Relaxed structures: LaGa2

In LaGa2, every Ga atom was replaced by Si, Cu, Hg or Pb. Each began in the structure of LaGa2, and the atoms and the lattice relaxed within its symmetry.

LaGa2 (P6/mmm), relaxed in PW91 (GPAW):
{"group": "P6/mmm", "cell": {"a": 4.344, "c": 4.453}, "sites": [["Ga", "2d", "1/3", "2/3", 0.5], ["La", "1a", 0, 0, 0]]}

LaSi2 (P6/mmm), relaxed in PBEsol (VASP):
{"group": "P6/mmm", "cell": {"a": 4.106, "c": 4.301}, "sites": [["La", "1a", 0, 0, 0], ["Si", "2d", "1/3", "2/3", 0.5]]}

LaSi2 (P6/mmm), relaxed in PW91 (GPAW):
{"group": "P6/mmm", "cell": {"a": 4.151, "c": 4.377}, "sites": [["La", "1a", 0, 0, 0], ["Si", "2d", "1/3", "2/3", 0.5]]}

LaSi2 (P6/mmm), relaxed in PBE (CP2K):
{"group": "P6/mmm", "cell": {"a": 4.157, "c": 4.384}, "sites": [["La", "1a", 0, 0, 0], ["Si", "2d", "1/3", "2/3", 0.5]]}

LaCu2 (P6/mmm), relaxed in PW91 (GPAW):
{"group": "P6/mmm", "cell": {"a": 4.355, "c": 3.838}, "sites": [["Cu", "2d", "1/3", "2/3", 0.5], ["La", "1a", 0, 0, 0]]}

LaCu2 (P6/mmm), relaxed in PBE (CP2K):
{"group": "P6/mmm", "cell": {"a": 4.369, "c": 3.869}, "sites": [["Cu", "2d", "1/3", "2/3", 0.5], ["La", "1a", 0, 0, 0]]}

LaHg2 (P6/mmm), relaxed in PW91 (GPAW):
{"group": "P6/mmm", "cell": {"a": 5.092, "c": 3.625}, "sites": [["Hg", "2d", "1/3", "2/3", 0.5], ["La", "1a", 0, 0, 0]]}

LaHg2 (P6/mmm), relaxed in PBE (CP2K):
{"group": "P6/mmm", "cell": {"a": 5.104, "c": 3.635}, "sites": [["Hg", "2d", "1/3", "2/3", 0.5], ["La", "1a", 0, 0, 0]]}

LaPb2 (P6/mmm), unstable to distortion according to a learned potential, relaxed in PBEsol (VASP):
{"group": "P6/mmm", "cell": {"a": 5.447, "c": 3.569}, "sites": [["La", "1a", 0, 0, 0], ["Pb", "2d", "1/3", "2/3", 0.5]]}

LaPb2 (P6/mmm), unstable to distortion according to a learned potential, relaxed in PW91 (GPAW):
{"group": "P6/mmm", "cell": {"a": 5.532, "c": 3.646}, "sites": [["La", "1a", 0, 0, 0], ["Pb", "2d", "1/3", "2/3", 0.5]]}

LaPb2 (P6/mmm), unstable to distortion according to a learned potential, relaxed in r2SCAN (GPAW):
{"group": "P6/mmm", "cell": {"a": 5.494, "c": 3.648}, "sites": [["La", "1a", 0, 0, 0], ["Pb", "2d", "1/3", "2/3", 0.5]]}

LaPb2 (P6/mmm), unstable to distortion according to a learned potential, relaxed in PBE (CP2K):
{"group": "P6/mmm", "cell": {"a": 5.551, "c": 3.678}, "sites": [["La", "1a", 0, 0, 0], ["Pb", "2d", "1/3", "2/3", 0.5]]}

LaSi2 (P6/mmm), held on the lattice of LaGa2, relaxed in PBEsol (VASP):
{"group": "P6/mmm", "cell": {"a": 4.274, "c": 4.378}, "sites": [["La", "1a", 0, 0, 0], ["Si", "2d", "1/3", "2/3", 0.5]]}

LaSi2 (P6/mmm), held on the lattice of LaGa2, relaxed in PW91 (GPAW):
{"group": "P6/mmm", "cell": {"a": 4.344, "c": 4.453}, "sites": [["La", "1a", 0, 0, 0], ["Si", "2d", "1/3", "2/3", 0.5]]}

LaSi2 (P6/mmm), held on the lattice of LaGa2, relaxed in PBE (CP2K):
{"group": "P6/mmm", "cell": {"a": 4.342, "c": 4.459}, "sites": [["La", "1a", 0, 0, 0], ["Si", "2d", "1/3", "2/3", 0.5]]}
